Computed properties of ZnCu2SnO4 (C2/m)

This crystal was derived from MgCu2SnO4 (C2/m; itself made from CuInO2 by substitution) by replacing Mg by Zn.

How was it computed?
PBEsol: plane-wave DFT (VASP), gave the structure
PET-OMAD-S: machine-learned potential, relaxed for itself
LDA: plane-wave DFT (GPAW), relaxed for itself

Computing times, on virtual CPUs of a shared Intel Xeon server
Method | k-points | One run
PBEsol (VASP) | 9×9×5 | not given
LDA (GPAW) | 9×9×5 | 2.5 min on 8 CPUs
PET-OMAD-S | n/a | under 1 s on 1 CPU
One run is the wall time to compute the 8-atom cell from scratch, at fixed geometry with those k-points, plus any analysis of its bands, orbitals and charges, which differs between methods.

The thermal expansion is from quasi-harmonic theory to first order, for the perfect crystal. Against 85 measured crystals, PBEsol's mean coefficient was typically 8% off in insulators and 12% in metals, mostly too low, and one time in ten a quarter off or more. The phonons were computed in supercells, with k-meshes of their own. The learned potential's expansion is only a rough guide: typically 10% off PBEsol's, and at times a third or more.

Where are the atoms?
The crystal is monoclinic (C2/m). Its primitive cell in extended XYZ format, in Å:
8
Lattice="5.849 -1.5828 -0.002 5.849 1.5828 -0.002 -0.9341 0 5.3822" pbc="T T T"
O 0.934 0 1.027
O 9.83 0 4.351
O 6.207 0 3.788
O 4.557 0 1.59
Zn -0.467 0 2.691
Cu 8 0 4.143
Cu 2.764 0 1.235
Sn 5.849 0 -0.002

What is known of its stability?
At 0 K, PBEsol finds no imaginary vibration at the zone centre.

What does the calculation predict?
Method | Band gap (eV) | Formation energy (eV/atom) | Volume per atom (Å³) | Mean linear thermal expansion coefficient at 300 K (10⁻⁶/K)
PBEsol | 0.38 | −1.160 | 12.46 | 5.48
PET-OMAD-S | n/a | n/a | 12.41 | 6.33
LDA | 0.63 | n/a | 11.91 | n/a

In PBEsol the gap is indirect; the valence edge is mainly Cu d; the conduction edge is mainly Cu d, Sn s and O s. The force field rigid-ion Morse has no result, as it relaxes the crystal to another structure.